AuSO3 (P21/m)

This crystal was modelled from AgSO3 (P21/m; itself made from AgTeO3 by substitution) by replacing Ag by Au.

The geometry is from PBE+D3(BJ) (Quantum ESPRESSO, 50 Ry cutoff) under symmetry constraints. Single-point runs followed with the hybrid HSE06@PBE (GPAW). Values from the machine-learned potential MACE-MPA-0+D3(BJ) follow a separate relaxation.

Computing times, on virtual CPUs of a shared server
Method | k-points | One run
PBE+D3(BJ) (Quantum ESPRESSO) | 4×3×3 | 2.9 min on 8 CPUs
r2SCAN+D4 (VASP) | 4×3×3 | not given
HSE06@PBE (GPAW) | 2×2×2 | not given
MACE-MPA-0+D3(BJ) | n/a | under 1 s on 1 CPU
One run is the wall time to compute the 20-atom cell from scratch, at fixed geometry with those k-points, plus any analysis of its bands, orbitals and charges, which differs between methods.

A machine-learned potential finds that this structure, once disturbed, distorts and gains at least 299 meV per atom. The formation energy's elemental references include the S8 molecule.

The crystal is monoclinic (P21/m). Its primitive cell in POSCAR format:
AuSO3
1.0
5.3957 0 0.6431
0 6.5769 0
-0.5914 0 7.8286
O S Au
12 4 4
Direct
0.2358 0.5553 0.9048
0.7979 0.0594 0.7298
0.5246 0.75 0.4151
0.8811 0.75 0.0088
0.2358 0.9447 0.9048
0.1189 0.25 0.9912
0.7979 0.4406 0.7298
0.2021 0.9406 0.2702
0.7642 0.0553 0.0952
0.7642 0.4447 0.0952
0.2021 0.5594 0.2702
0.4754 0.25 0.5849
0.3785 0.75 0.253
0.6215 0.25 0.747
0 0 0
0 0.5 0
0 0.5 0.5
0 0 0.5
0.6642 0.25 0.3354
0.3358 0.75 0.6646

At 0 K, MACE-MPA-0+D3(BJ) finds it unstable against strain.

Method | Band gap (eV) | Formation energy (eV/atom) | Volume per atom (Å³)
PBE+D3(BJ) | 0.28 | −0.386 | 14.02
HSE06@PBE | 1.12 | n/a | n/a
MACE-MPA-0+D3(BJ) | n/a | −0.589 | 14.42